Relaxed structures: FeBiO4

One point defect at a time was put into FeBiO4: O vacancy (2-fold site); Bi-on-Fe antisite; Bi vacancy. The perfect cell has 36 atoms. Its lattice was held, and the atoms relaxed.

FeBiO4 (I41md), spin-polarized, relaxed in r2SCAN:
{"group": "I4_1md", "cell": {"a": 6.882, "c": 6.24}, "sites": [["Bi", "4a", 0, 0, 0.0021], ["Fe", "4a", 0, 0, 0.5142], ["O", "8b", 0, 0.1896, 0.2678], ["O", "8b", 0, 0.1968, 0.749]]}

A neutral Bi-on-Fe antisite in FeBiO4 (I41md), 36-atom cell, spin-polarized, relaxed in r2SCAN (doubtful: the cells may be in different spin or electronic states, so their differences needn't come from the stated change):
36
Lattice="0 6.8819 0 6.8819 0 0 -3.4409 -3.4409 -9.3604" pbc="T T T"
O 0 -2.185 -8.001
O 0 2.185 -8.001
Bi 3.441 3.441 -7.914
Bi 0 0 -7.847
O 3.441 -1.263 -7.717
O 3.441 1.263 -7.717
Fe 3.441 0 -6.264
Bi 0 3.441 -6.258
O -2.097 3.441 -6.203
O 2.097 3.441 -6.203
O -1.286 0 -6.104
O 1.286 0 -6.104
O 3.441 -1.317 -4.812
Fe 0 0 -4.8
O 3.441 1.317 -4.812
Bi 3.441 3.441 -4.56
O 0 2.167 -4.536
O 0 4.714 -4.536
O 1.279 0 -3.439
O 5.603 0 -3.439
Bi 3.441 0 -3.164
Fe 0 3.441 -3.207
O 2.159 3.441 -2.88
O 4.723 3.441 -2.88
O 0 2.172 -1.852
O 0 4.71 -1.852
Bi 0 0 -1.752
Fe 3.441 3.441 -1.573
O 3.441 1.286 -1.444
O 3.441 5.596 -1.444
O 1.549 0 -0.159
O 5.333 0 -0.159
O 2.171 3.441 -0.201
O 4.71 3.441 -0.201
Fe 3.441 0 -0.129
Bi 0 3.441 -0.112

A neutral Bi-on-Fe antisite in FeBiO4 (I41md), 36-atom cell, spin-polarized, relaxed in PBEsol:
36
Lattice="0 6.855 0 6.855 0 0 -3.4275 -3.4275 -9.3883" pbc="T T T"
O 0 -2.18 -8.058
O 0 2.18 -8.058
Bi 0 0 -7.873
Bi 3.427 3.427 -7.939
O 3.427 -1.217 -7.607
O 3.427 1.217 -7.607
Fe 3.427 0 -6.277
Bi 0 3.427 -6.29
O -2.088 3.427 -6.227
O 2.088 3.427 -6.227
O -1.276 0 -6.101
O 1.276 0 -6.101
O 3.427 -1.261 -4.911
O 3.427 1.261 -4.911
Fe 0 0 -4.82
Bi 3.427 3.427 -4.597
O 0 2.161 -4.524
O 0 4.694 -4.524
O -1.265 0 -3.464
O 1.265 0 -3.464
Bi 3.427 0 -3.18
Fe 0 3.427 -3.218
O 2.146 3.427 -2.876
O 4.709 3.427 -2.876
O 0 2.172 -1.851
O 0 4.683 -1.851
Bi 0 0 -1.755
Fe 3.427 3.427 -1.589
O 3.427 1.304 -1.456
O 3.427 5.551 -1.456
O 1.584 0 -0.157
Fe 3.427 0 -0.151
O 5.271 0 -0.157
O 2.173 3.427 -0.223
O 4.682 3.427 -0.223
Bi 0 3.427 -0.097

A neutral Bi vacancy in FeBiO4 (I41md), 36-atom cell, spin-polarized, relaxed in r2SCAN (doubtful: the cells may be in different spin or electronic states, so their differences needn't come from the stated change):
35
Lattice="0 6.8819 0 6.8819 0 0 -3.4409 -3.4409 -9.3604" pbc="T T T"
O 2.151 3.441 -9.285
O -2.151 3.441 -9.248
O -0.003 -2.155 -8.021
O -0.003 2.155 -8.021
Bi -0.035 0 -7.851
O 3.413 -1.296 -7.749
O 3.413 1.296 -7.749
Fe 3.429 3.441 -7.739
O 2.155 3.441 -6.568
O -2.179 3.441 -6.542
Bi -0.018 3.441 -6.282
Fe 3.4 0 -6.232
O -1.247 0 -6.07
O 1.26 0 -6.107
O 3.431 -1.254 -5.057
O 3.431 1.254 -5.057
Fe 0.024 0 -4.73
O 0.081 2.195 -4.484
O 0.081 4.687 -4.484
O -1.213 0 -3.303
O 1.26 0 -3.306
Bi 3.463 0 -3.285
Fe 0.339 3.441 -3.199
O 2.02 3.441 -3.021
O 4.525 3.441 -2.825
O 0.02 2.18 -1.761
O 0.02 4.702 -1.761
Bi 0.026 0 -1.559
Fe 3.393 3.441 -1.642
O 3.391 1.268 -1.421
O 3.391 5.615 -1.421
O 2.106 3.441 -0.161
O 4.676 3.441 -0.2
Fe 3.41 0 -0.134
Bi 6.844 3.441 -0.04

A neutral Bi vacancy in FeBiO4 (I41md), 36-atom cell, spin-polarized, relaxed in PBEsol:
35
Lattice="0 6.855 0 6.855 0 0 -3.4275 -3.4275 -9.3883" pbc="T T T"
O 2.121 3.428 -9.309
O -2.13 3.428 -9.241
O 0 -2.173 -8.108
O 0 2.173 -8.108
Bi -0.066 0 -7.882
Fe 3.388 3.428 -7.77
O 3.353 -1.303 -7.739
O 3.353 1.303 -7.739
O -2.224 3.428 -6.568
O 2.14 3.428 -6.603
Bi -0.051 3.428 -6.304
Fe 3.217 0 -6.241
O 1.332 0 -6.099
O -1.173 0 -5.977
O 3.391 -1.245 -5.109
O 3.391 1.245 -5.109
Fe 0.084 0 -4.706
O 0.12 2.174 -4.464
O 0.12 4.682 -4.464
O -1.154 0 -3.334
O 1.298 0 -3.331
Bi 3.496 0 -3.27
Fe 0.361 3.428 -3.204
O 2.051 3.428 -3.007
O 4.501 3.428 -2.844
O 0.011 2.18 -1.797
O 0.011 4.675 -1.797
Bi 0.06 0 -1.555
Fe 3.381 3.428 -1.639
O 3.382 1.275 -1.434
O 3.382 5.58 -1.434
O 2.079 3.428 -0.2
O 4.632 3.428 -0.245
Fe 3.418 0 -0.109
Bi 6.799 3.428 -0.043
